Relaxed structures: Ta2TiGe2Si4

Films of Ta2TiGe2Si4 with (001) faces were cut to different thicknesses. Each has the bulk's composition, and bare surfaces. Indices refer to the conventional cell of the ordered crystal (C222). The in-plane lattice was held at the bulk's, and all atoms relaxed.

The (001) surface of Ta2TiGe2Si4 (C222), 6.7 Å film, relaxed in PBE (VASP):
9
Lattice="4.825 0 0 -2.4125 4.2057 0 0 0 17.5445" pbc="T T F"
Si 1.328 0.695 6.43
Si 1.085 3.511 6.43
Ta -1.206 2.103 6.608
Ti 2.413 0 8.772
Ge 0 1.344 8.772
Ge 2.413 2.862 8.772
Ta 1.206 2.103 10.937
Si 3.497 0.695 11.115
Si -1.085 3.511 11.115

The (001) surface of Ta2TiGe2Si4 (C222), 13.4 Å film, relaxed in PBE (VASP):
18
Lattice="4.825 0 0 -2.4125 4.2057 0 0 0 24.2297" pbc="T T F"
Si 1.332 0.7 6.43
Si 1.08 3.505 6.43
Ta -1.206 2.103 6.581
Ti 2.413 0 8.786
Ge -0.003 1.337 8.75
Ge 2.415 2.868 8.75
Si 3.629 0.66 11.002
Ta 1.206 2.103 11.038
Si -1.216 3.546 11.002
Si 1.196 0.66 13.228
Ta -1.206 2.103 13.192
Si 1.216 3.546 13.228
Ti 2.413 0 15.444
Ge 0.003 1.337 15.479
Ge 2.41 2.868 15.479
Ta 1.206 2.103 17.649
Si 3.493 0.7 17.8
Si -1.08 3.505 17.8

The (001) surface of Ta2TiGe2Si4 (C222), 20.1 Å film, relaxed in PBE (VASP):
27
Lattice="4.825 0 0 -2.4125 4.2057 0 0 0 30.9148" pbc="T T F"
Si 1.327 0.69 6.435
Si 1.086 3.516 6.435
Ta -1.206 2.103 6.581
Ge -0.001 1.337 8.747
Ge 2.414 2.869 8.747
Ti 2.413 0 8.79
Si 3.631 0.661 10.998
Ta 1.206 2.103 11.036
Si -1.219 3.544 10.998
Si 1.199 0.646 13.22
Ta -1.206 2.103 13.184
Si 1.214 3.56 13.22
Ti 2.413 0 15.457
Ge 0 1.347 15.457
Ge 2.413 2.859 15.457
Si 3.626 0.646 17.695
Ta 1.206 2.103 17.73
Si -1.214 3.56 17.695
Si 1.194 0.661 19.917
Ta -1.206 2.103 19.879
Si 1.219 3.544 19.917
Ti 2.413 0 22.124
Ge 0.001 1.337 22.168
Ge 2.411 2.869 22.168
Ta 1.206 2.103 24.334
Si 3.498 0.69 24.48
Si -1.086 3.516 24.48
